Relaxed structures: LaFe4Sb12

The amount of Co in LaFe4Sb12 was varied, by putting it in place of one Fe atom in cells of 34 and 17 atoms. In each cell the atoms and the lattice relaxed.

LaFe4Sb12 (Im-3), spin-polarized, relaxed in r2SCAN (VASP):
{"group": "Im-3", "cell": {"a": 9.141}, "sites": [["Fe", "8c", 0.25, 0.25, 0.25], ["La", "2a", 0, 0, 0], ["Sb", "24g", 0, 0.3357, 0.1624]]}

LaFe4Sb12 (Im-3), spin-polarized, relaxed in PBE (CP2K):
{"group": "Im-3", "cell": {"a": 9.262}, "sites": [["Fe", "8c", 0.25, 0.25, 0.25], ["La", "2a", 0, 0, 0], ["Sb", "24g", 0, 0.1622, 0.3348]]}

Co substituting for Fe in LaFe4Sb12 (Im-3), 12.5% Co, spin-polarized, relaxed in PBEsol (VASP):
{"group": "R-3", "cell": {"a": 12.79, "c": 15.685}, "sites": [["Co", "3a", 0, 0, 0], ["Fe", "3b", 0, 0, 0.5], ["Fe", "9d", 0, 0.5, 0.5], ["Fe", "9e", 0, 0.5, 0], ["La", "6c", 0, 0, 0.2519], ["Sb", "18f", 0.0027, 0.1691, 0.5835], ["Sb", "18f", 0.0031, 0.1698, 0.0843], ["Sb", "18f", 0.0552, 0.6095, 0.3596], ["Sb", "18f", 0.0555, 0.6097, 0.8599]]}

Co substituting for Fe in LaFe4Sb12 (Im-3), 25% Co, spin-polarized, relaxed in PBEsol (VASP):
{"group": "R-3", "cell": {"a": 12.776, "c": 7.847}, "sites": [["Co", "3b", 0, 0, 0.5], ["Fe", "9d", 0, 0.5, 0.5], ["La", "3a", 0, 0, 0], ["Sb", "18f", 0.0033, 0.1701, 0.3316], ["Sb", "18f", 0.0555, 0.6096, 0.78]]}

Co substituting for Fe in LaFe4Sb12 (Im-3), 25% Co, spin-polarized, relaxed in r2SCAN (VASP):
{"group": "R-3", "cell": {"a": 12.884, "c": 7.914}, "sites": [["Co", "3b", 0, 0, 0.5], ["Fe", "9d", 0, 0.5, 0.5], ["La", "3a", 0, 0, 0], ["Sb", "18f", 0.0043, 0.1711, 0.3316], ["Sb", "18f", 0.0551, 0.6089, 0.7814]]}

Co substituting for Fe in LaFe4Sb12 (Im-3), 25% Co, spin-polarized, relaxed in PBE (CP2K):
{"group": "R-3", "cell": {"a": 13.064, "c": 8.023}, "sites": [["Co", "3b", 0, 0, 0.5], ["Fe", "9d", 0, 0.5, 0.5], ["La", "3a", 0, 0, 0], ["Sb", "18f", 0.0042, 0.1706, 0.3307], ["Sb", "18f", 0.056, 0.6092, 0.7809]]}
